Crystal record: Mn4AlSiO8 (P-1)

The starting structure is that of Mg7FeSi4O16 (P-1), with Mg replaced by Mn, the Si on one of its sites replaced by Al, and Fe replaced by Mn.

VASP relaxed the atoms and the lattice in PBE+U, with PBE PAW potentials (O, Al, Si, Mn_pv), a 520 eV cutoff, Gaussian smearing of 0.05 eV, U = 3.9 eV on Mn d and 5×4×2 k-points along the computed cell's own vectors. r2SCAN was run once at that geometry, with no U, from the same starting spins. The spins are collinear and spin–orbit coupling is left out, so no moment has an orbital part. An atom's moment is the part within a sphere round it, so the atoms' moments needn't add up to the cell's. In a test, such moments on V to Ni lay typically 0.2 to 0.4 μB from measured ordered moments. In a test, a search of spin orders like the one below ended with antiparallel spins for three in four known antiferromagnets, and with parallel ones for seven in eight ferromagnets.

Computing times, on virtual CPUs of a shared server
Method | k-points | Work | Runs | Total CPU time
PBE+U (VASP) | 5×4×2 | 1 cell of 28 atoms, relaxed | 7 | 4.7 h
r2SCAN (VASP) | 5×4×2 | 1 cell of 28 atoms, fixed geometry | 1 | 89 min
A total includes any relaxation, mostly from another method's geometry, and further runs for band edges, spin states, other properties or references, whose cells and meshes can differ.

The PBE+U formation energy is against the pure elements, each relaxed by the same method but with no U on Mn. It includes the fitted corrections of Wang et al. (2021) that the Materials Project uses: −0.687 eV for each O and −1.668 eV for each Mn. In a test on known compounds, such values lay typically 0.05 eV per atom from measured enthalpies, and over 0.18 in one case of ten. It doesn't show whether the crystal is stable against other compounds.

The crystal is triclinic (P-1). Its 28-atom cell in extended XYZ format, in Å:
28
Lattice="4.9489 0.0653 0.0546 0.1061 6.308 0.0052 0.1336 0.0649 10.6373" pbc="T T T"
O 4.008 1.552 9.761
O 1.128 1.628 5.853
O 1.413 0.192 9.143
O 1.181 4.886 0.936
O 4.061 4.81 4.845
O 3.776 6.246 1.554
O 3.778 3.41 1.682
O 1.41 3.028 9.015
O 3.788 1.665 4.344
O 1.26 1.761 0.689
O 1.172 0.288 3.595
O 1.401 4.773 6.353
O 3.929 4.677 10.009
O 4.017 6.15 7.102
O 3.989 3.487 7.088
O 1.2 2.951 3.609
Al 2.261 1.644 9.757
Al 2.927 4.794 0.94
Si 4.713 4.818 6.398
Si 0.475 1.621 4.299
Mn 0 0 0
Mn 4.99 1.666 7.76
Mn 0.199 4.772 2.937
Mn 0.053 3.154 0.003
Mn 2.541 0.065 5.346
Mn 2.657 1.685 2.346
Mn 2.532 4.753 8.351
Mn 2.594 3.219 5.349

Spin moments in μB, in the same order of atoms:
PBE+U: −0.02 0.03 0.03 −0.02 0.03 0.03 0.03 0.03 0.05 0.00 0.02 0.05 0.00 0.02 0.02 0.02 0.00 0.00 0.00 0.00 −3.89 −4.63 −4.63 −3.89 4.62 4.63 4.63 4.62
r2SCAN: −0.06 0.04 0.01 −0.06 0.04 0.01 0.02 0.02 0.08 −0.02 0.03 0.08 −0.02 0.03 0.03 0.03 −0.01 −0.01 0.00 0.00 −3.77 −4.55 −4.55 −3.75 4.54 4.54 4.54 4.55

Net spin moment of the 28-atom cell: PBE+U gives 2.00 μB, r2SCAN gives 2.00 μB
Formation energy: PBE+U gives −2.533 eV/atom
Volume: PBE+U gives 11.86 Å³ per atom

In PBE+U the state given has antiparallel spins that don't cancel, and a gap at the computed k-points. Its spins started with sizes of 5 μB on Mn. The crystal was first relaxed from a start with parallel spins, and two other patterns of signs were then tried at that geometry. The lower lay 4 meV per atom of Mn below the first state, so it was relaxed in its turn and is the one given. The first had parallel spins, with a net moment of 38.00 μB for this cell. So small a difference leaves the true order open. The relaxation kept the symmetry of the atoms and their starting spins. Any distortions of under 0.02 Å were then averaged out.